Relaxed structures: TaNbN2

A uniaxial stress strained TaNbN2 along [100]. Positive strain is tensile. Indices refer to the conventional cell of the ordered crystal (C2). On the tetragonal axes of the simpler crystal in which Nb and Ta aren't told apart, [100] is of the type <110>. The atoms and the rest of the lattice relaxed, so that the only stress is the imposed one.

TaNbN2 (C2), relaxed in revTPSS (VASP):
{"group": "C2", "cell": {"a": 4.122, "b": 10.283, "c": 6.516, "beta": 108.39}, "sites": [["N", "2a", 0, 0.0842, 0], ["N", "2b", 0, 0.3302, 0.5], ["N", "4c", 0.1665, 0.583, 0.3287], ["N", "4c", 0.1707, 0.8316, 0.8376], ["Nb", "2b", 0, 0.7495, 0.5], ["Nb", "4c", 0.1685, 0.0002, 0.3339], ["Ta", "2a", 0, 0.5013, 0], ["Ta", "4c", 0.1679, 0.2506, 0.8329]]}

TaNbN2 (C2), -1.2% uniaxial strain along [100], relaxed in PBE (GPAW):
{"group": "C2", "cell": {"a": 4.067, "b": 10.319, "c": 6.519, "beta": 108.17}, "sites": [["N", "2a", 0, 0.0832, 0], ["N", "2b", 0, 0.3311, 0.5], ["N", "4c", 0.1668, 0.5825, 0.3317], ["N", "4c", 0.1684, 0.832, 0.8349], ["Nb", "2b", 0, 0.7498, 0.5], ["Nb", "4c", 0.1684, 0.0003, 0.3342], ["Ta", "2a", 0, 0.501, 0], ["Ta", "4c", 0.1675, 0.2505, 0.8324]]}

TaNbN2 (C2), -1.2% uniaxial strain along [100], relaxed in revTPSS (VASP):
{"group": "C2", "cell": {"a": 4.073, "b": 10.307, "c": 6.525, "beta": 108.14}, "sites": [["N", "2a", 0, 0.0842, 0], ["N", "2b", 0, 0.3303, 0.5], ["N", "4c", 0.1664, 0.5831, 0.3287], ["N", "4c", 0.1707, 0.8316, 0.8376], ["Nb", "2b", 0, 0.7493, 0.5], ["Nb", "4c", 0.1685, 0.0001, 0.3338], ["Ta", "2a", 0, 0.5013, 0], ["Ta", "4c", 0.1679, 0.2505, 0.8329]]}

TaNbN2 (C2), -2.4% uniaxial strain along [100], relaxed in PBE (GPAW):
{"group": "C2", "cell": {"a": 4.018, "b": 10.342, "c": 6.53, "beta": 107.91}, "sites": [["N", "2a", 0, 0.0833, 0], ["N", "2b", 0, 0.3313, 0.5], ["N", "4c", 0.1668, 0.5826, 0.3317], ["N", "4c", 0.1684, 0.8321, 0.8349], ["Nb", "2b", 0, 0.7497, 0.5], ["Nb", "4c", 0.1684, 0.0002, 0.3342], ["Ta", "2a", 0, 0.5009, 0], ["Ta", "4c", 0.1675, 0.2504, 0.8324]]}

TaNbN2 (C2), -2.4% uniaxial strain along [100], relaxed in revTPSS (VASP):
{"group": "C2", "cell": {"a": 4.023, "b": 10.332, "c": 6.535, "beta": 107.88}, "sites": [["N", "2a", 0, 0.0842, 0], ["N", "2b", 0, 0.3306, 0.5], ["N", "4c", 0.1663, 0.5833, 0.3286], ["N", "4c", 0.1707, 0.8317, 0.8377], ["Nb", "2b", 0, 0.7492, 0.5], ["Nb", "4c", 0.1685, 0.9999, 0.3338], ["Ta", "2a", 0, 0.5012, 0], ["Ta", "4c", 0.1679, 0.2504, 0.8329]]}

TaNbN2 (C2), -3.6% uniaxial strain along [100], relaxed in PBE (GPAW):
{"group": "C2", "cell": {"a": 3.968, "b": 10.368, "c": 6.542, "beta": 107.65}, "sites": [["N", "2a", 0, 0.0835, 0], ["N", "2b", 0, 0.3315, 0.5], ["N", "4c", 0.1668, 0.5828, 0.3316], ["N", "4c", 0.1684, 0.8323, 0.835], ["Nb", "2b", 0, 0.7495, 0.5], ["Nb", "4c", 0.1684, 0, 0.3342], ["Ta", "2a", 0, 0.5007, 0], ["Ta", "4c", 0.1675, 0.2502, 0.8324]]}

TaNbN2 (C2), -3.6% uniaxial strain along [100], relaxed in revTPSS (VASP):
{"group": "C2", "cell": {"a": 3.974, "b": 10.359, "c": 6.545, "beta": 107.63}, "sites": [["N", "2a", 0, 0.0844, 0], ["N", "2b", 0, 0.3308, 0.5], ["N", "4c", 0.1662, 0.5835, 0.3284], ["N", "4c", 0.1707, 0.8318, 0.8377], ["Nb", "2b", 0, 0.7489, 0.5], ["Nb", "4c", 0.1685, 0.9997, 0.3338], ["Ta", "2a", 0, 0.5011, 0], ["Ta", "4c", 0.168, 0.2502, 0.8329]]}

TaNbN2 (C2), -3.6% uniaxial strain along [100], other dimensions held, relaxed in PBE (GPAW):
{"group": "C2", "cell": {"a": 3.968, "b": 10.298, "c": 6.486, "beta": 107.81}, "sites": [["N", "2a", 0, 0.0834, 0], ["N", "2b", 0, 0.3316, 0.5], ["N", "4c", 0.1668, 0.5828, 0.3318], ["N", "4c", 0.1683, 0.8323, 0.8348], ["Nb", "2b", 0, 0.7495, 0.5], ["Nb", "4c", 0.1683, 0, 0.3343], ["Ta", "2a", 0, 0.5007, 0], ["Ta", "4c", 0.1674, 0.2502, 0.8324]]}

TaNbN2 (C2), -3.6% uniaxial strain along [100], other dimensions held, relaxed in revTPSS (VASP):
{"group": "C2", "cell": {"a": 3.974, "b": 10.283, "c": 6.493, "beta": 107.77}, "sites": [["N", "2a", 0, 0.0844, 0], ["N", "2b", 0, 0.3308, 0.5], ["N", "4c", 0.1662, 0.5834, 0.3287], ["N", "4c", 0.1705, 0.8319, 0.8376], ["Nb", "2b", 0, 0.749, 0.5], ["Nb", "4c", 0.1684, 0.9997, 0.3339], ["Ta", "2a", 0, 0.501, 0], ["Ta", "4c", 0.1679, 0.2502, 0.8328]]}
